Magnetic moments of Fe5CrO8 (P2/m)

The starting structure is that of Fe3O4 (P2/m), with the Fe on one of its sites replaced by Cr.

VASP relaxed the atoms and the lattice in PBE+U, with PBE PAW potentials (O, Cr_pv, Fe_pv), a 520 eV cutoff, Gaussian smearing of 0.05 eV, U = 3.7 eV on Cr d, U = 5.3 eV on Fe d and 4×4×3 k-points along the computed cell's own vectors. r2SCAN was run once at that geometry, with no U, from the same starting spins. Its potential for Cr has the 3p shell in the core. The spins are collinear and spin–orbit coupling is left out, so no moment has an orbital part. An atom's moment is the part within a sphere round it, so the atoms' moments needn't add up to the cell's. In a test, such moments on V to Ni lay typically 0.2 to 0.4 μB from measured ordered moments. In a test, a search of spin orders like the one below ended with antiparallel spins for three in four known antiferromagnets, and with parallel ones for seven in eight ferromagnets.

Computing times, on virtual CPUs of a shared server
Method | k-points | Work | Runs | Total CPU time
PBE+U (VASP) | 4×4×3 | 1 cell of 28 atoms, relaxed | 16 | 48 h
r2SCAN (VASP) | 4×4×3 | 1 cell of 28 atoms, fixed geometry | 1 | 2.7 h
A total includes any relaxation, mostly from another method's geometry, and further runs for band edges, spin states, other properties or references, whose cells and meshes can differ.

A machine-learned potential finds that the relaxed structure, once disturbed, distorts and gains about 16 meV per atom or more. The PBE+U formation energy is against the pure elements, each relaxed by the same method but with no U on Cr or Fe. It includes the fitted corrections of Wang et al. (2021) that the Materials Project uses: −0.687 eV for each O, −1.999 eV for each Cr and −2.256 eV for each Fe. In a test on known compounds, such values lay typically 0.05 eV per atom from measured enthalpies, and over 0.18 in one case of ten. It doesn't show whether the crystal is stable against other compounds.

The crystal is monoclinic (P2/m). Its 28-atom cell in extended XYZ format, in Å:
28
Lattice="6.0148 0 0.0478 0 5.9771 0 -0.0081 0 8.663" pbc="T T T"
O 4.512 4.395 8.687
O 1.494 4.395 0.024
O 1.494 1.582 0.024
O 4.512 1.582 8.687
O 4.578 4.49 4.387
O 1.429 4.49 4.324
O 1.429 1.487 4.324
O 4.578 1.487 4.387
O 0.009 2.989 2.059
O 5.997 2.989 6.651
O 2.981 2.989 6.641
O 3.026 2.989 2.07
O 2.963 0 2.243
O 3.043 0 6.467
O -0.001 0 6.386
O 6.008 0 2.324
Cr 4.515 2.989 3.248
Cr 1.492 2.989 5.462
Fe 4.514 0 1.15
Fe 1.493 0 7.56
Fe 3.003 0 4.355
Fe 3.007 2.989 0.024
Fe 0 2.989 0
Fe -0.004 0 4.331
Fe 4.497 4.486 6.507
Fe 1.51 4.486 2.204
Fe 1.51 1.491 2.204
Fe 4.497 1.491 6.507

Spin moments in μB, in the same order of atoms:
PBE+U: 0.08 0.08 0.08 0.08 0.15 0.15 0.15 0.15 0.15 0.15 0.17 0.17 −0.04 −0.04 0.00 0.00 −2.53 −2.53 −4.16 −4.16 3.75 4.22 4.26 4.23 3.77 3.77 3.77 3.77
r2SCAN: 0.08 0.08 0.08 0.08 0.22 0.22 0.22 0.22 0.23 0.23 0.23 0.23 0.05 0.05 0.05 0.05 −2.70 −2.70 −3.90 −3.90 3.81 3.91 3.91 3.88 3.81 3.81 3.81 3.81

Property | Method and value
Net spin moment of the 28-atom cell | PBE+U gives 20.00 μB, r2SCAN gives 20.00 μB
Formation energy | PBE+U gives −1.676 eV/atom
Volume | PBE+U gives 11.12 Å³ per atom

In PBE+U the state given has antiparallel spins that don't cancel, and a gap at the computed k-points. Its spins started with sizes of 4 μB on Cr and 5 μB on Fe. The crystal was first relaxed from a start with parallel spins, and two other patterns of signs were then tried at that geometry. The lower lay 114 meV per atom of Cr or Fe below the first state, so it was relaxed in its turn and is the one given. The first had parallel spins, with a net moment of 52.00 μB for this cell. An order that wasn't tried may lie lower. The relaxation kept the symmetry of the atoms and their starting spins. Any distortions of under 0.02 Å were then averaged out.